PbZn5STe5 (P3m1)

PbZn5STe5 was built from CdZn5STe5 (P3m1; itself made from ZnTe by substitution) by replacing Cd by Pb.

The geometry is from r2SCAN (our DFT code, 500 eV cutoff) under symmetry constraints. Single-point runs followed with the hybrid HSEsol (VASP). Values from PBEsol (our DFT code) follow a separate relaxation.

Computing times, on virtual CPUs of a shared Intel Xeon (Granite Rapids) server
Method | k-points | One run
r2SCAN (our DFT code) | 7×7×1 | 2.8 min on 1 CPU
PBEsol (our DFT code) | 7×7×1 | 2.5 min on 1 CPU
TASK (GPAW) | 7×7×1 | not given
HSEsol (VASP) | 4×4×1 | not given
One run is the wall time to compute the 12-atom cell from scratch, at fixed geometry with those k-points, plus any analysis of its bands, orbitals and charges, which differs between methods.

A machine-learned potential finds that this structure, once disturbed, distorts and gains at least 29 meV per atom. Spin-orbit coupling is left out of the properties listed below, though the crystal holds Pb and Te. The formation energy's elemental references include the S8 molecule.

data_PbZn5STe5
_symmetry_space_group_name_H-M 'P3m1'
_symmetry_Int_Tables_number 156
_cell_length_a 4.262
_cell_length_b 4.262
_cell_length_c 22.382
_cell_angle_alpha 90
_cell_angle_beta 90
_cell_angle_gamma 120
loop_
_atom_site_label
_atom_site_fract_x
_atom_site_fract_y
_atom_site_fract_z
S1 0.6667 0.3333 0.6901
Zn1 0.6667 0.3333 0.7956
Zn2 0.3333 0.6667 0.6671
Zn3 0.6667 0.3333 0.5069
Zn4 0.3333 0.6667 0.3469
Zn5 0.6667 0.3333 0.1877
Pb1 0.3333 0.6667 0.9893
Te1 0.3333 0.6667 0.838
Te2 0.3333 0.6667 0.5466
Te3 0.6667 0.3333 0.3868
Te4 0.3333 0.6667 0.2268
Te5 0.6667 0.3333 0.0682

Property | r2SCAN | HSEsol | PBEsol
Band gap (eV) | 0.43 | 0.76 | 0.19
Formation energy (eV/atom) | −0.518 | n/a | −0.357
Volume per atom (Å³) | 29.35 | n/a | 28.58
Harmonic-mean electron mass (m_e) | 0.746 | n/a | n/a

In r2SCAN the gap is indirect; the valence edge is mainly Te p.

At 0 K, r2SCAN finds a vibration that is very soft or unstable.